Relaxed structures: CaAlSi

Films of CaAlSi with (11-20) faces were cut to different thicknesses. Each has the bulk's composition, and bare surfaces. Indices refer to the conventional cell of the ordered crystal (P-6m2). The in-plane lattice was held at the bulk's, and all atoms relaxed.

CaAlSi (P-6m2), relaxed in PBEsol (GPAW):
{"group": "P-6m2", "cell": {"a": 4.19, "c": 4.293}, "sites": [["Al", "1f", "2/3", "1/3", 0.5], ["Ca", "1a", 0, 0, 0], ["Si", "1d", "1/3", "2/3", 0.5]]}

The (11-20) surface of CaAlSi (P-6m2), 4.2 Å film, relaxed in PBEsol (GPAW):
6
Lattice="4.2927 0 0 0 7.2571 0 0 0 15.095" pbc="T T F"
Al 2.146 6.135 6.308
Ca 0 3.489 6.602
Si 2.146 1.261 6.734
Si 2.146 4.89 8.361
Ca 0 7.118 8.493
Al 2.146 2.507 8.787

The (11-20) surface of CaAlSi (P-6m2), 6.3 Å film, relaxed in PBEsol (GPAW):
9
Lattice="4.2927 0 0 0 7.2571 0 0 0 17.1899" pbc="T T F"
Si 2.146 1.296 6.417
Ca 0 3.501 6.488
Al 2.146 6.124 6.457
Ca 0 0.012 8.595
Al 2.146 2.341 8.595
Si 2.146 4.834 8.595
Ca 0 3.501 10.702
Al 2.146 6.124 10.733
Si 2.146 1.296 10.773

The (11-20) surface of CaAlSi (P-6m2), 8.4 Å film, relaxed in PBEsol (GPAW):
12
Lattice="4.2927 0 0 0 7.2571 0 0 0 19.2849" pbc="T T F"
Al 2.146 6.077 6.281
Ca 0 3.489 6.439
Si 2.146 1.264 6.525
Ca 0 0.011 8.535
Si 2.146 4.882 8.491
Al 2.146 2.42 8.634
Ca 0 3.639 10.75
Al 2.146 6.049 10.651
Si 2.146 1.254 10.794
Si 2.146 4.892 12.76
Ca 0 7.118 12.846
Al 2.146 2.448 13.004

The (11-20) surface of CaAlSi (P-6m2), 10.5 Å film, relaxed in PBEsol (GPAW):
15
Lattice="4.2927 0 0 0 7.2571 0 0 0 21.3798" pbc="T T F"
Al 2.146 6.063 6.301
Si 2.146 1.273 6.44
Ca 0 3.497 6.381
Si 2.146 4.877 8.527
Ca 0 7.252 8.529
Al 2.146 2.415 8.562
Si 2.146 1.239 10.69
Ca 0 3.654 10.69
Al 2.146 6.039 10.69
Al 2.146 2.415 12.818
Si 2.146 4.877 12.853
Ca 0 7.252 12.851
Si 2.146 1.273 14.94
Ca 0 3.497 14.998
Al 2.146 6.063 15.079
